Relaxed structures: Sr2Ge

Films of Sr2Ge with (010) faces were cut to different thicknesses. Each has the bulk's composition, and bare surfaces. The in-plane lattice was held at the bulk's, and all atoms relaxed.

The (010) surface of Sr2Ge (Pnma), 5.1 Å film, relaxed in PBEsol (GPAW):
12
Lattice="9.52 0 0 0 8.017 0 0 0 15.5615" pbc="T T F"
Sr 1.19 0.693 6.355
Sr 5.95 0.693 6.355
Sr 3.57 4.702 6.355
Sr 8.33 4.702 6.355
Ge 3.57 2.004 7.781
Ge 8.33 2.004 7.781
Ge 1.19 6.013 7.781
Ge 5.95 6.013 7.781
Sr 1.19 3.315 9.207
Sr 5.95 3.315 9.207
Sr 3.57 7.324 9.207
Sr 8.33 7.324 9.207

The (010) surface of Sr2Ge (Pnma), 7.7 Å film, relaxed in PBEsol (GPAW):
18
Lattice="9.52 0 0 0 8.017 0 0 0 18.123" pbc="T T F"
Sr 5.948 0.966 5.879
Sr 8.332 4.975 5.879
Ge 8.661 2.004 6.596
Ge 5.619 6.013 6.596
Sr 1.692 0.29 6.87
Sr 3.068 4.299 6.87
Ge 3.609 2.092 9.062
Sr 0.503 3.092 9.062
Sr 6.321 3.713 9.062
Ge 1.151 6.101 9.062
Sr 4.257 7.1 9.062
Sr 7.959 7.721 9.062
Sr 1.692 0.29 11.253
Sr 3.068 4.299 11.253
Ge 8.661 2.004 11.527
Ge 5.619 6.013 11.527
Sr 5.948 0.966 12.244
Sr 8.332 4.975 12.244

The (010) surface of Sr2Ge (Pnma), 10.2 Å film, relaxed in PBEsol (GPAW):
24
Lattice="9.52 0 0 0 8.017 0 0 0 20.6845" pbc="T T F"
Sr 5.823 1.017 6.073
Sr 8.457 5.026 6.073
Sr 1.703 0.24 6.741
Sr 3.057 4.248 6.741
Ge 8.649 2.001 6.764
Ge 5.631 6.01 6.764
Ge 3.844 1.912 8.756
Ge 0.916 5.921 8.756
Sr 6.434 3.777 8.875
Sr 7.846 7.785 8.875
Sr 0.771 2.767 9.217
Sr 3.989 6.776 9.217
Sr 5.531 1.241 11.467
Sr 8.749 5.25 11.467
Sr 1.674 0.232 11.81
Sr 3.086 4.24 11.81
Ge 8.604 2.096 11.929
Ge 5.676 6.105 11.929
Ge 3.889 2.007 13.921
Sr 6.463 3.769 13.944
Ge 0.871 6.016 13.921
Sr 7.817 7.777 13.944
Sr 1.063 2.991 14.612
Sr 3.697 7 14.612
